Relaxed structures: MgSe

In MgSe, one Mg atom in 24 was replaced by Rh or Hf. All runs used one cell of 48 atoms, in which the atoms and the lattice relaxed.

Rh substituting for Mg in MgSe (P63mc), 1 in 24, spin-polarized, relaxed in r2SCAN:
{"group": "R3", "cell": {"a": 14.609, "c": 20.44}, "sites": [["Mg", "3a", 0, 0, 0.1675], ["Mg", "3a", 0, 0, 0.5002], ["Mg", "9b", 0.0001, 0.167, 0.6672], ["Mg", "9b", 0.0001, 0.6668, 0], ["Mg", "9b", 0.0002, 0.1657, 0.9998], ["Mg", "9b", 0.001, 0.5012, 0.4995], ["Mg", "9b", 0.166, 0.3333, 0.1668], ["Mg", "9b", 0.1665, 0.8322, 0.4999], ["Mg", "9b", 0.1666, 0.4997, 0.0001], ["Rh", "3a", 0, 0, 0.8323], ["Se", "3a", 0, 0, 0.0416], ["Se", "3a", 0, 0, 0.3739], ["Se", "3a", 0, 0, 0.7082], ["Se", "9b", 0.0001, 0.6661, 0.8738], ["Se", "9b", 0.0001, 0.1639, 0.8732], ["Se", "9b", 0.0002, 0.5002, 0.0405], ["Se", "9b", 0.0004, 0.5001, 0.7072], ["Se", "9b", 0.0008, 0.1674, 0.5408], ["Se", "9b", 0.1665, 0.4989, 0.874], ["Se", "9b", 0.1669, 0.3339, 0.7068]]}

Rh substituting for Mg in MgSe (P63mc), 1 in 24, spin-polarized, relaxed in PBEsol:
{"group": "R3", "cell": {"a": 14.589, "c": 20.342}, "sites": [["Mg", "3a", 0, 0, 0.3351], ["Mg", "3a", 0, 0, 0.6668], ["Mg", "9b", 0, 0.4991, 0.0003], ["Mg", "9b", 0, "1/6", 0.8342], ["Mg", "9b", 0.0002, 0.6667, 0.1668], ["Mg", "9b", 0.0003, 0.165, 0.1662], ["Mg", "9b", 0.002, 0.5017, 0.6661], ["Mg", "9b", 0.1664, 0.4994, 0.167], ["Mg", "9b", 0.167, 0.8316, 0.667], ["Rh", "3a", 0, 0, 0.9987], ["Se", "3a", 0, 0, 0.2089], ["Se", "3a", 0, 0, 0.5402], ["Se", "3a", 0, 0, 0.8764], ["Se", "9b", 0.0001, 0.5001, 0.2072], ["Se", "9b", 0.0002, 0.1608, 0.039], ["Se", "9b", 0.0002, 0.666, 0.0404], ["Se", "9b", 0.0008, 0.5002, 0.8736], ["Se", "9b", 0.0012, 0.1677, 0.7074], ["Se", "9b", 0.1663, 0.4981, 0.0406], ["Se", "9b", 0.1669, 0.3342, 0.873]]}

Hf substituting for Mg in MgSe (P63mc), 1 in 24, spin-polarized, relaxed in r2SCAN:
{"group": "R3", "cell": {"a": 14.674, "c": 20.42}, "sites": [["Hf", "3a", 0, 0, 0.0058], ["Mg", "3a", 0, 0, 0.3308], ["Mg", "3a", 0, 0, 0.6668], ["Mg", "9b", 0.0001, 0.6664, 0.1666], ["Mg", "9b", 0.0002, 0.1689, 0.1675], ["Mg", "9b", 0.0039, 0.5021, 0.3329], ["Mg", "9b", 0.166, 0, 0.4994], ["Mg", "9b", 0.1666, 0.8326, 0.3335], ["Mg", "9b", 0.1666, 0.0002, 0.8343], ["Mg", "9b", 0.1679, 0.8313, 0.9998], ["Se", "3a", 0, 0, 0.2034], ["Se", "3a", 0, 0, 0.5404], ["Se", "3a", 0, 0, 0.8747], ["Se", "9b", 0.0004, 0.6669, 0.7069], ["Se", "9b", 0.0005, 0.5009, 0.5405], ["Se", "9b", 0.0007, 0.5002, 0.2066], ["Se", "9b", 0.0016, 0.166, 0.3728], ["Se", "9b", 0.1594, 0.4925, 0.708], ["Se", "9b", 0.1663, 0.0014, 0.7077], ["Se", "9b", 0.1669, 0.8323, 0.2071]]}

Hf substituting for Mg in MgSe (P63mc), 1 in 24, spin-polarized, relaxed in PBEsol:
{"group": "R3", "cell": {"a": 14.715, "c": 20.071}, "sites": [["Hf", "3a", 0, 0, 0.0304], ["Mg", "3a", 0, 0, 0.3216], ["Mg", "3a", 0, 0, 0.6669], ["Mg", "9b", 0.0002, 0.6688, 0.5003], ["Mg", "9b", 0.0004, 0.1647, 0.4965], ["Mg", "9b", 0.0007, 0.1737, 0.1661], ["Mg", "9b", 0.009, 0.5053, 0.3336], ["Mg", "9b", 0.1621, 0.0012, 0.8415], ["Mg", "9b", 0.167, 0.8283, 0.9982], ["Mg", "9b", 0.1675, 0.3368, 0.3342], ["Se", "3a", 0, 0, 0.1887], ["Se", "3a", 0, 0, 0.539], ["Se", "3a", 0, 0, 0.8952], ["Se", "9b", 0.0008, 0.6672, 0.3723], ["Se", "9b", 0.0012, 0.5027, 0.5379], ["Se", "9b", 0.0021, 0.1643, 0.3678], ["Se", "9b", 0.0028, 0.5004, 0.2057], ["Se", "9b", 0.1558, 0.4889, 0.7053], ["Se", "9b", 0.1641, 0.0018, 0.7119], ["Se", "9b", 0.1682, 0.3373, 0.2058]]}
